Relaxed structures: Ti5ZnSb2

Films of Ti5ZnSb2 were cut with (100) or (101) faces. Each has the bulk's composition, and bare surfaces. Indices refer to the conventional cell of the ordered crystal (I4/mcm). The in-plane lattice was held at the bulk's, and all atoms relaxed.

The (100) surface of Ti5ZnSb2 (I4/mcm), 10.4 Å film, relaxed in r2SCAN:
32
Lattice="10.4278 0 0 0 5.1705 0 0 0 22.6966" pbc="T T F"
Ti 5.834 0 6.865
Sb 8.558 0 6.924
Sb 1.87 2.585 6.924
Ti 4.593 2.585 6.865
Ti 3.063 0 7.838
Ti 7.365 2.585 7.838
Ti 0 1.293 8.602
Ti 0 3.878 8.602
Zn 5.214 1.293 9.032
Zn 5.214 3.878 9.032
Ti 7.467 0 9.575
Ti 2.961 2.585 9.575
Sb 1.737 0 10.324
Sb 8.691 2.585 10.324
Ti 4.405 0 11.217
Ti 6.022 2.585 11.217
Ti 9.619 0 11.479
Ti 0.809 2.585 11.479
Sb 6.951 0 12.372
Sb 3.477 2.585 12.372
Ti 2.253 0 13.122
Ti 8.175 2.585 13.122
Zn 0 1.293 13.665
Zn 0 3.878 13.665
Ti 5.214 1.293 14.095
Ti 5.214 3.878 14.095
Ti 8.277 0 14.859
Ti 2.151 2.585 14.859
Ti 0.621 0 15.831
Sb 3.344 0 15.772
Sb 7.084 2.585 15.772
Ti 9.807 2.585 15.831

The (100) surface of Ti5ZnSb2 (I4/mcm), 10.4 Å film, relaxed in PBEsol:
32
Lattice="10.3598 0 0 0 5.0998 0 0 0 22.6966" pbc="T T F"
Ti 5.787 0 6.895
Sb 8.496 0 6.946
Sb 1.864 2.55 6.946
Ti 4.572 2.55 6.895
Ti 3.035 0 7.873
Ti 7.325 2.55 7.873
Ti 0 1.275 8.616
Ti 0 3.825 8.616
Zn 5.18 1.275 9.059
Zn 5.18 3.825 9.059
Ti 7.426 0 9.576
Ti 2.933 2.55 9.576
Sb 1.723 0 10.341
Sb 8.637 2.55 10.341
Ti 4.372 0 11.226
Ti 5.988 2.55 11.226
Ti 9.552 0 11.47
Ti 0.808 2.55 11.47
Sb 6.903 0 12.356
Sb 3.457 2.55 12.356
Ti 2.247 0 13.12
Ti 8.113 2.55 13.12
Zn 0 1.275 13.638
Zn 0 3.825 13.638
Ti 5.18 1.275 14.081
Ti 5.18 3.825 14.081
Ti 8.215 0 14.824
Ti 2.145 2.55 14.824
Ti 0.607 0 15.802
Sb 3.316 0 15.751
Sb 7.044 2.55 15.751
Ti 9.752 2.55 15.802
